Relaxed structures: Ti4MoN5

Biaxial strain was applied to Ti4MoN5 in the (0001) plane. Positive strain is tensile. Indices refer to the conventional cell of the ordered crystal (R-3m). On the cubic axes of the simpler crystal in which Ti and Mo aren't told apart, (0001) is of the type {111}. The atoms and the rest of the lattice relaxed, so that the only stress is the imposed one.

Ti4MoN5 (R-3m), -2% biaxial strain in the (0001) plane, relaxed in PBE (VASP):
{"group": "R-3m", "cell": {"a": 2.936, "c": 38.018}, "sites": [["Mo", "3a", 0, 0, 0], ["N", "3b", 0, 0, 0.5], ["N", "6c", 0, 0, 0.1009], ["N", "6c", 0, 0, 0.2974], ["Ti", "6c", 0, 0, 0.1999], ["Ti", "6c", 0, 0, 0.4023]]}

Ti4MoN5 (R-3m), -1% biaxial strain in the (0001) plane, relaxed in PBE (VASP):
{"group": "R-3m", "cell": {"a": 2.966, "c": 37.696}, "sites": [["Mo", "3a", 0, 0, 0], ["N", "3b", 0, 0, 0.5], ["N", "6c", 0, 0, 0.1008], ["N", "6c", 0, 0, 0.2975], ["Ti", "6c", 0, 0, 0.1998], ["Ti", "6c", 0, 0, 0.4021]]}

Ti4MoN5 (R-3m), +1% biaxial strain in the (0001) plane, relaxed in PBE (VASP):
{"group": "R-3m", "cell": {"a": 3.026, "c": 37.103}, "sites": [["Mo", "3a", 0, 0, 0], ["N", "3b", 0, 0, 0.5], ["N", "6c", 0, 0, 0.1005], ["N", "6c", 0, 0, 0.2978], ["Ti", "6c", 0, 0, 0.1998], ["Ti", "6c", 0, 0, 0.4016]]}

Ti4MoN5 (R-3m), +2% biaxial strain in the (0001) plane, relaxed in PBE (VASP):
{"group": "R-3m", "cell": {"a": 3.056, "c": 36.795}, "sites": [["Mo", "3a", 0, 0, 0], ["N", "3b", 0, 0, 0.5], ["N", "6c", 0, 0, 0.1004], ["N", "6c", 0, 0, 0.298], ["Ti", "6c", 0, 0, 0.1997], ["Ti", "6c", 0, 0, 0.4014]]}

Ti4MoN5 (R-3m), +2% biaxial strain in the (0001) plane, other dimensions held, relaxed in PBE (VASP):
{"group": "R-3m", "cell": {"a": 3.056, "c": 37.394}, "sites": [["Mo", "3a", 0, 0, 0], ["N", "3b", 0, 0, 0.5], ["N", "6c", 0, 0, 0.1004], ["N", "6c", 0, 0, 0.298], ["Ti", "6c", 0, 0, 0.1998], ["Ti", "6c", 0, 0, 0.4016]]}
